Relaxed structures: LiZrNbCu

Films of LiZrNbCu with (010) faces were cut to different thicknesses. Each has the bulk's composition, and bare surfaces. Indices refer to the conventional cell of the ordered crystal (Pmm2). The in-plane lattice was held at the bulk's, and all atoms relaxed.

The (010) surface of LiZrNbCu (Pmm2), 6.5 Å film, relaxed in PBE:
12
Lattice="11.253 0 0 0 2.7318 0 0 0 17.3432" pbc="T T F"
Li 1.971 0.683 6.074
Nb 10.283 0.683 6.644
Cu 7.862 2.049 6.575
Zr 4.886 2.049 6.803
Cu 3.348 0.683 8.672
Nb 6.652 0.683 8.672
Zr 0.83 2.049 8.672
Li 9.149 2.049 8.672
Zr 4.886 2.049 10.54
Nb 10.283 0.683 10.699
Cu 7.862 2.049 10.768
Li 1.971 0.683 11.27

The (010) surface of LiZrNbCu (Pmm2), 10.9 Å film, relaxed in PBE:
20
Lattice="11.253 0 0 0 2.7318 0 0 0 21.6864" pbc="T T F"
Li 2.055 0.683 5.902
Nb 10.275 0.683 6.447
Cu 7.865 2.049 6.705
Zr 4.922 2.049 6.898
Zr 0.817 2.049 8.391
Cu 3.338 0.683 8.672
Li 9.201 2.049 8.671
Nb 6.59 0.683 8.789
Li 1.928 0.683 10.843
Nb 10.372 0.683 10.843
Zr 4.67 2.049 10.843
Cu 7.899 2.049 10.843
Nb 6.59 0.683 12.897
Cu 3.338 0.683 13.014
Li 9.201 2.049 13.015
Zr 0.817 2.049 13.296
Zr 4.922 2.049 14.789
Cu 7.865 2.049 14.981
Nb 10.275 0.683 15.239
Li 2.055 0.683 15.784

The (010) surface of LiZrNbCu (Pmm2), 15.2 Å film, relaxed in PBE:
28
Lattice="11.253 0 0 0 2.7318 0 0 0 26.0296" pbc="T T F"
Li 2.09 0.683 5.917
Nb 10.286 0.683 6.467
Cu 7.881 2.049 6.7
Zr 4.968 2.049 6.894
Zr 0.819 2.049 8.384
Cu 3.367 0.683 8.646
Li 9.191 2.049 8.682
Nb 6.619 0.683 8.799
Li 1.994 0.683 10.746
Nb 10.332 0.683 10.828
Zr 4.689 2.049 10.852
Cu 7.817 2.049 10.915
Cu 3.414 0.683 13.015
Nb 6.525 0.683 13.015
Zr 0.837 2.049 13.015
Li 9.125 2.049 13.015
Cu 7.817 2.049 15.114
Nb 10.332 0.683 15.202
Zr 4.689 2.049 15.177
Li 1.994 0.683 15.283
Nb 6.619 0.683 17.23
Li 9.191 2.049 17.348
Cu 3.367 0.683 17.384
Zr 0.819 2.049 17.646
Zr 4.968 2.049 19.136
Cu 7.881 2.049 19.329
Nb 10.286 0.683 19.563
Li 2.09 0.683 20.113

The (010) surface of LiZrNbCu (Pmm2), 19.5 Å film, relaxed in PBE:
36
Lattice="11.253 0 0 0 2.7318 0 0 0 30.3728" pbc="T T F"
Li 2.093 0.683 5.934
Nb 10.303 0.683 6.481
Cu 7.9 2.049 6.705
Zr 4.972 2.049 6.899
Zr 0.829 2.049 8.411
Cu 3.379 0.683 8.661
Li 9.205 2.049 8.699
Nb 6.634 0.683 8.785
Li 2.012 0.683 10.762
Nb 10.334 0.683 10.863
Zr 4.711 2.049 10.854
Cu 7.813 2.049 10.921
Cu 3.435 0.683 13.005
Nb 6.543 0.683 13.03
Zr 0.828 2.049 13.016
Li 9.1 2.049 13.034
Li 2.084 0.683 15.186
Nb 10.297 0.683 15.186
Zr 4.713 2.049 15.186
Cu 7.746 2.049 15.186
Nb 6.543 0.683 17.343
Li 9.1 2.049 17.339
Cu 3.435 0.683 17.368
Zr 0.828 2.049 17.357
Nb 10.334 0.683 19.51
Zr 4.711 2.049 19.518
Cu 7.813 2.049 19.451
Li 2.012 0.683 19.611
Nb 6.634 0.683 21.588
Cu 3.379 0.683 21.712
Li 9.205 2.049 21.673
Zr 0.829 2.049 21.961
Zr 4.972 2.049 23.473
Cu 7.9 2.049 23.668
Nb 10.303 0.683 23.891
Li 2.093 0.683 24.439
